Relaxed structures: InSe

In InSe, every Se atom was replaced by S or Te. Each began in the structure of InSe, and the atoms and the lattice relaxed within its symmetry.

InS (C2/m), held on the lattice of InSe, relaxed in PBE+D3(BJ) (VASP):
{"group": "C2/m", "cell": {"a": 11.892, "b": 4.14, "c": 4.501, "beta": 110.81}, "sites": [["In", "4i", 0.1172, 0, 0.9755], ["S", "4i", 0.158, 0.5, 0.6675]]}
